Relaxed structures: Th2Al

The outermost plane of Al on both faces of a (101) film of Th2Al was replaced by Ga, In or Au. The film has 12 atoms in its cell. They relaxed, at the in-plane lattice that an earlier step gave it.

A (101) film of Th2Al, about 9 Å thick, relaxed in PBEsol:
12
Lattice="6.0723 -0.0029 0 -1.2776 5.9364 0 0 0 20.572" pbc="T T F"
Th 1.151 2.429 6.673
Al 4.179 1.492 6.872
Th 4.473 4.616 7.404
Th 1.387 5.314 8.702
Al 2.889 2.553 9.159
Th -0.148 1.672 9.553
Th 4.641 4.505 11.019
Al 1.605 3.624 11.413
Th 3.106 0.863 11.87
Th 0.02 1.561 13.168
Al 0.314 4.685 13.7
Th 3.342 3.748 13.899

A (101) film of Th2Al, about 9 Å thick, relaxed in r2SCAN:
12
Lattice="6.0723 -0.0029 0 -1.2776 5.9364 0 0 0 20.572" pbc="T T F"
Th 1.201 2.465 6.55
Al 4.203 1.507 6.805
Th 4.472 4.628 7.327
Th 1.394 5.305 8.658
Al 2.897 2.557 9.119
Th -0.133 1.67 9.53
Th 4.627 4.507 11.042
Al 1.596 3.62 11.453
Th 3.099 0.872 11.914
Th 0.021 1.549 13.245
Al 0.29 4.67 13.767
Th 3.292 3.712 14.022

A (101) film of Th2Al, about 9 Å thick, with Ga for the outermost Al, relaxed in PBEsol:
12
Lattice="6.0723 -0.0029 0 -1.2776 5.9364 0 0 0 20.2282" pbc="T T F"
Th 1.179 2.354 6.511
Ga 4.197 1.51 6.76
Th 4.434 4.611 7.218
Th 1.377 5.309 8.498
Al 2.887 2.549 9.005
Th -0.147 1.669 9.39
Th 4.64 4.508 10.838
Al 1.606 3.628 11.224
Th 3.116 0.868 11.73
Th 0.059 1.566 13.01
Ga 0.296 4.667 13.468
Th 3.315 3.823 13.717

A (101) film of Th2Al, about 9 Å thick, with Ga for the outermost Al, relaxed in r2SCAN:
12
Lattice="6.0723 -0.0029 0 -1.2776 5.9364 0 0 0 20.2282" pbc="T T F"
Th 1.242 2.387 6.391
Ga 4.223 1.529 6.692
Th 4.432 4.629 7.138
Th 1.381 5.302 8.448
Al 2.893 2.558 8.968
Th -0.136 1.669 9.368
Th 4.629 4.508 10.86
Al 1.6 3.619 11.26
Th 3.112 0.875 11.78
Th 0.062 1.548 13.09
Ga 0.27 4.648 13.536
Th 3.251 3.79 13.837

A (101) film of Th2Al, about 9 Å thick, with In for the outermost Al, relaxed in PBEsol:
12
Lattice="6.0723 -0.0029 0 -1.2776 5.9364 0 0 0 20.2282" pbc="T T F"
In 4.219 1.421 6.439
Th 1.221 2.542 6.453
Th 4.529 4.579 7.264
Th 1.406 5.316 8.54
Al 2.883 2.559 9
Th -0.14 1.676 9.366
Th 4.633 4.501 10.862
Al 1.61 3.618 11.228
Th 3.088 0.861 11.689
Th -0.036 1.598 12.964
Th 3.272 3.635 13.775
In 0.274 4.756 13.789

A (101) film of Th2Al, about 9 Å thick, with In for the outermost Al, relaxed in r2SCAN:
12
Lattice="6.0723 -0.0029 0 -1.2776 5.9364 0 0 0 20.2282" pbc="T T F"
In 4.268 1.423 6.339
Th 1.287 2.579 6.329
Th 4.541 4.58 7.196
Th 1.418 5.312 8.497
Al 2.886 2.567 8.973
Th -0.13 1.669 9.343
Th 4.623 4.508 10.885
Al 1.607 3.61 11.255
Th 3.075 0.865 11.732
Th -0.048 1.597 13.032
Th 3.206 3.598 13.899
In 0.225 4.754 13.889

A (101) film of Th2Al, about 9 Å thick, with Au for the outermost Al, relaxed in PBEsol:
12
Lattice="6.0723 -0.0029 0 -1.2776 5.9364 0 0 0 20.2282" pbc="T T F"
Th 1.277 2.328 6.508
Au 4.284 1.537 6.798
Th 4.384 4.622 7.18
Th 1.337 5.308 8.49
Al 2.884 2.569 9.034
Th -0.143 1.659 9.389
Th 4.636 4.519 10.84
Al 1.609 3.608 11.195
Th 3.157 0.869 11.738
Th 0.109 1.555 13.048
Au 0.209 4.64 13.431
Th 3.216 3.849 13.72

A (101) film of Th2Al, about 9 Å thick, with Au for the outermost Al, relaxed in r2SCAN:
12
Lattice="6.0723 -0.0029 0 -1.2776 5.9364 0 0 0 20.2282" pbc="T T F"
Th 1.375 2.335 6.386
Au 4.358 1.55 6.687
Th 4.412 4.624 7.11
Th 1.356 5.303 8.444
Al 2.881 2.574 9.01
Th -0.14 1.659 9.369
Th 4.634 4.518 10.859
Al 1.612 3.603 11.218
Th 3.137 0.874 11.784
Th 0.081 1.554 13.118
Au 0.135 4.627 13.541
Th 3.118 3.842 13.843
